Monoclinic KZr3O6 from first principles

This crystal was built from LiTi3O6 (Cm) by replacing Ti by Zr, then replacing Li by K.

r2SCAN: meta-GGA DFT (VASP), gave the structure
HSE06: hybrid DFT (VASP), at the r2SCAN geometry
SevenNet-l3i5: machine-learned potential, relaxed for itself

Computing times, on virtual CPUs of a shared Intel Xeon server
Method | k-points | One run
r2SCAN (VASP) | 10×6×10 | 3.7 min on 6 CPUs
SCAN (VASP) | 10×6×10 | 9.2 min on 4 CPUs
HSE06 (VASP) | 10×6×10 | 6.3 h on 16 CPUs
SevenNet-l3i5 | n/a | under 1 s on 1 CPU
One run is the wall time to compute the 10-atom cell from scratch, at fixed geometry with those k-points, plus any analysis of its bands, orbitals and charges, which differs between methods. HSE06 (VASP) takes its exact exchange from every second k-point along each axis.

HSE06 tends to make a metal's bands too wide and its moments too large, so a GGA is often nearer to measurement. The density of states is a broadened average over interpolated bands, and can be 20% or more from the value at the Fermi level itself.

Formation energy (eV/atom): r2SCAN gives −3.237, SevenNet-l3i5 gives −2.882
Volume per atom (Å³): r2SCAN gives 13.52, SevenNet-l3i5 gives 13.94
Bulk modulus (GPa): SevenNet-l3i5 gives 139
Density of states at E_F (states/eV per atom): r2SCAN gives 0.46, HSE06 gives 0.18

It has no band gap in r2SCAN, and the states at the Fermi level are mainly Zr d. It has none in HSE06 either.

At 0 K, SevenNet-l3i5 finds no imaginary vibration in a supercell of 80 atoms.

The crystal is monoclinic (Cm). Its primitive cell in POSCAR format:
KZr3O6
1.0
0 3.2494 0
-0.0745 0 5.8453
7.1128 -1.6247 0.2174
K O Zr
1 6 3
Direct
0.0354 0.9627 0.0708
0.0004 0.5743 0.0008
0.2115 0.1205 0.423
0.3557 0.7604 0.7114
0.5633 0.2815 0.1267
0.6834 0.6618 0.3668
0.8762 0.2319 0.7524
0.1398 0.4357 0.2795
0.4273 0.4423 0.8546
0.7812 0.9402 0.5624